Relaxed structures: SrCaRu2O6

In SrCaRu2O6, every Sr atom was replaced by Ba or Pb. Each began in the structure of SrCaRu2O6, and the atoms and the lattice relaxed within its symmetry.

SrCaRu2O6 (I-42m), unstable to distortion according to a learned potential, relaxed in LDA (VASP):
{"group": "I-42m", "cell": {"a": 5.453, "c": 7.587}, "sites": [["Ca", "2b", 0, 0, 0.5], ["O", "4c", 0, 0.5, 0], ["O", "8i", 0.1889, 0.1889, 0.2619], ["Ru", "4d", 0, 0.5, 0.25], ["Sr", "2a", 0, 0, 0]]}

BaCaRu2O6 (I-42m), unstable to distortion according to a learned potential, relaxed in LDA (VASP):
{"group": "I-42m", "cell": {"a": 5.52, "c": 7.642}, "sites": [["Ba", "2a", 0, 0, 0], ["Ca", "2b", 0, 0, 0.5], ["O", "4c", 0, 0.5, 0], ["O", "8i", 0.1994, 0.1994, 0.2717], ["Ru", "4d", 0, 0.5, 0.25]]}

PbCaRu2O6 (I-42m), spin-polarized, unstable to distortion according to a learned potential, relaxed in LDA (VASP):
{"group": "I-42m", "cell": {"a": 5.48, "c": 7.597}, "sites": [["Ca", "2b", 0, 0, 0.5], ["O", "4c", 0, 0.5, 0], ["O", "8i", 0.1863, 0.1863, 0.259], ["Pb", "2a", 0, 0, 0], ["Ru", "4d", 0, 0.5, 0.25]]}

BaCaRu2O6 (I-42m), held on the lattice of SrCaRu2O6, relaxed in LDA (VASP):
{"group": "I-42m", "cell": {"a": 5.453, "c": 7.587}, "sites": [["Ba", "2a", 0, 0, 0], ["Ca", "2b", 0, 0, 0.5], ["O", "4c", 0, 0.5, 0], ["O", "8i", 0.1986, 0.1986, 0.2718], ["Ru", "4d", 0, 0.5, 0.25]]}
